Relaxed structures: Cr3Au5

In Cr3Au5, every Cr atom was replaced by Fe or Mo. Each began in the structure of Cr3Au5, and the atoms and the lattice relaxed within its symmetry.

Fe3Au5 (Cmmm), spin-polarized, relaxed in PBEsol (VASP):
{"group": "Cmmm", "cell": {"a": 8.007, "b": 8.044, "c": 3.771}, "sites": [["Au", "2b", 0, 0.5, 0], ["Au", "4e", 0.25, 0.25, 0], ["Au", "4j", 0, 0.2381, 0.5], ["Fe", "2a", 0, 0, 0], ["Fe", "4h", 0.2336, 0, 0.5]]}

Mo3Au5 (Cmmm), relaxed in PBEsol (VASP):
{"group": "Cmmm", "cell": {"a": 7.978, "b": 8.478, "c": 3.862}, "sites": [["Au", "2b", 0, 0.5, 0], ["Au", "4e", 0.25, 0.25, 0], ["Au", "4j", 0, 0.2597, 0.5], ["Mo", "2a", 0, 0, 0], ["Mo", "4h", 0.2179, 0, 0.5]]}

Mo3Au5 (Cmmm), held on the lattice of Cr3Au5, spin-polarized, relaxed in r2SCAN (VASP) (doubtful):
{"group": "Cmmm", "cell": {"a": 7.45, "b": 8.486, "c": 4.33}, "sites": [["Au", "2b", 0, 0.5, 0], ["Au", "4e", 0.25, 0.25, 0], ["Au", "4h", 0.2252, 0.5, 0.5], ["Mo", "2a", 0, 0, 0], ["Mo", "4j", 0, 0.2133, 0.5]]}

Mo3Au5 (Cmmm), held on the lattice of Cr3Au5, spin-polarized, relaxed in PBEsol (VASP):
{"group": "Cmmm", "cell": {"a": 7.19, "b": 8.462, "c": 4.293}, "sites": [["Au", "2b", 0, 0.5, 0], ["Au", "4e", 0.25, 0.25, 0], ["Au", "4h", 0.2213, 0.5, 0.5], ["Mo", "2a", 0, 0, 0], ["Mo", "4j", 0, 0.2118, 0.5]]}
